Orthorhombic In2Ag4BiSb from first principles

This crystal was derived from InAu2Sb (Amm2) by making a 2 + 2 superlattice of Sb and Bi (100) planes (on the ordered crystal's own axes), then replacing Au by Ag.

Structure relaxed by r2SCAN in the program VASP. Also run on that structure: the hybrid HSE06 (VASP). Relaxed separately: PBEsol (VASP) and the machine-learned potential PET-OMAD-S.

Computing times, on virtual CPUs of a shared Intel Xeon server
Method | k-points | One run
r2SCAN (VASP) | 8×8×2 | not given
r2SCAN (GPAW) | 8×8×2 | 15 min on 8 CPUs
PBEsol (VASP) | 8×8×2 | not given
rMS-RPBEl (VASP) | 8×8×2 | not given
HSE06 (VASP) | 8×8×2 | not given
PET-OMAD-S | n/a | under 1 s on 1 CPU
One run is the wall time to compute the 16-atom cell from scratch, at fixed geometry with those k-points, plus any analysis of its bands, orbitals and charges, which differs between methods. HSE06 (VASP) takes its exact exchange from every second k-point along each axis.

A machine-learned potential finds that this structure, once disturbed, distorts and gains at least 7 meV per atom. HSE06 tends to make a metal's bands too wide and its moments too large, so a GGA is often nearer to measurement. The density of states is a broadened average over interpolated bands, and can be 20% or more from the value at the Fermi level itself.

Property | r2SCAN | HSE06 | PBEsol | PET-OMAD-S
Formation energy (eV/atom) | 0.071 | n/a | 0.028 | 0.032
Volume per atom (Å³) | 22.69 | n/a | 21.77 | 21.48
Bulk modulus (GPa) | n/a | n/a | n/a | 67
Density of states within 0.4 eV of E_F (states/eV per atom) | 0.35 | 0.30 | 0.35 | n/a

It has no band gap in r2SCAN. It has none in HSE06 either.

At 0 K, PET-OMAD-S finds it unstable, with imaginary vibration in a supercell of 64 atoms (down to 39i cm⁻¹). In r2SCAN it is unstable against its elements.

data_In2Ag4BiSb
_symmetry_space_group_name_H-M 'Amm2'
_symmetry_Int_Tables_number 38
_cell_length_a 18.065
_cell_length_b 3.751
_cell_length_c 10.718
_cell_angle_alpha 90
_cell_angle_beta 90
_cell_angle_gamma 90
loop_
_atom_site_label
_atom_site_fract_x
_atom_site_fract_y
_atom_site_fract_z
In1 0.2476 0 0.7408
In2 0 0 0.7443
In3 0.5 0 0.7393
Bi1 0.3724 0 0.4486
Sb1 0.1223 0 0.4547
Ag1 0.2434 0 0.0126
Ag2 0 0 0.0137
Ag3 0.5 0 0.0136
Ag4 0.3721 0 0.1751
Ag5 0.1226 0 0.1858